Relaxed structures: Zr3Nb3SnSb

In Zr3Nb3SnSb, every Zr atom was replaced by Ti or Hf. Each began in the structure of Zr3Nb3SnSb, and the atoms and the lattice relaxed within its symmetry.

Zr3Nb3SnSb (R3), relaxed in PBE (CP2K):
{"group": "R3", "cell": {"a": 7.694, "c": 9.702}, "sites": [["Nb", "9b", 0.001, 0.766, 0.7499], ["Sb", "3a", 0, 0, 0.4956], ["Sn", "3a", 0, 0, 0.0036], ["Zr", "9b", 0.0008, 0.2531, 0.2503]]}

Ti3Nb3SnSb (R3), relaxed in PBE (CP2K):
{"group": "R3", "cell": {"a": 7.532, "c": 9.037}, "sites": [["Nb", "9b", 0.0861, 0.6674, 0.917], ["Sb", "3a", 0, 0, 0.5074], ["Sn", "3a", 0, 0, 0.993], ["Ti", "9b", 0.0704, 0.4032, 0.4162]]}

Hf3Nb3SnSb (R3), relaxed in PBE (CP2K):
{"group": "R3", "cell": {"a": 7.781, "c": 9.321}, "sites": [["Hf", "9b", 0.0001, 0.2559, 0.7499], ["Nb", "9b", 0.0783, 0.667, 0.9167], ["Sb", "3a", 0, 0, 0.4961], ["Sn", "3a", 0, 0, 0.0042]]}

Ti3Nb3SnSb (R3), held on the lattice of Zr3Nb3SnSb, relaxed in PBEsol (VASP):
{"group": "R3", "cell": {"a": 7.592, "c": 9.467}, "sites": [["Nb", "9b", 0.0006, 0.7625, 0.7496], ["Sb", "3a", 0, 0, 0.4927], ["Sn", "3a", 0, 0, 0.0074], ["Ti", "9b", 0.0005, 0.2605, 0.2504]]}

Ti3Nb3SnSb (R3), held on the lattice of Zr3Nb3SnSb, relaxed in PBE (CP2K):
{"group": "R3", "cell": {"a": 7.693, "c": 9.703}, "sites": [["Nb", "9b", 0.0008, 0.7676, 0.75], ["Sb", "3a", 0, 0, 0.4887], ["Sn", "3a", 0, 0, 0.0112], ["Ti", "9b", 0.0006, 0.2626, 0.25]]}
